Relaxed structures: Li2SrSiO4

In Li2SrSiO4, every Li atom was replaced by Na or K. Each began in the structure of Li2SrSiO4, and the atoms and the lattice relaxed within its symmetry.

Li2SrSiO4 (I-42m), relaxed in PBEsol (Quantum ESPRESSO):
{"group": "I-42m", "cell": {"a": 5.15, "c": 6.619}, "sites": [["Li", "4d", 0, 0.5, 0.25], ["O", "8i", 0.1846, 0.1846, 0.356], ["Si", "2b", 0, 0, 0.5], ["Sr", "2a", 0, 0, 0]]}

Li2SrSiO4 (I-42m), relaxed in PBEsol+D3 (SIESTA):
{"group": "I-42m", "cell": {"a": 5.156, "c": 6.565}, "sites": [["Li", "4d", 0, 0.5, 0.25], ["O", "8i", 0.1856, 0.1856, 0.3539], ["Si", "2b", 0, 0, 0.5], ["Sr", "2a", 0, 0, 0]]}

Na2SrSiO4 (I-42m), relaxed in PBEsol (Quantum ESPRESSO):
{"group": "I-42m", "cell": {"a": 5.675, "c": 6.45}, "sites": [["Na", "4d", 0, 0.5, 0.25], ["O", "8i", 0.1692, 0.1692, 0.3544], ["Si", "2b", 0, 0, 0.5], ["Sr", "2a", 0, 0, 0]]}

Na2SrSiO4 (I-42m), relaxed in PBEsol+D3 (SIESTA):
{"group": "I-42m", "cell": {"a": 5.653, "c": 6.415}, "sites": [["Na", "4d", 0, 0.5, 0.25], ["O", "8i", 0.1719, 0.1719, 0.3544], ["Si", "2b", 0, 0, 0.5], ["Sr", "2a", 0, 0, 0]]}

K2SrSiO4 (I-42m), unstable to distortion according to a learned potential, relaxed in PBEsol (Quantum ESPRESSO):
{"group": "I-42m", "cell": {"a": 6.517, "c": 6.211}, "sites": [["K", "4d", 0, 0.5, 0.25], ["O", "8i", 0.143, 0.143, 0.3388], ["Si", "2b", 0, 0, 0.5], ["Sr", "2a", 0, 0, 0]]}

K2SrSiO4 (I-42m), unstable to distortion according to a learned potential, relaxed in PBEsol+D3 (SIESTA):
{"group": "I-42m", "cell": {"a": 6.44, "c": 6.19}, "sites": [["K", "4d", 0, 0.5, 0.25], ["O", "8i", 0.1469, 0.1469, 0.3396], ["Si", "2b", 0, 0, 0.5], ["Sr", "2a", 0, 0, 0]]}
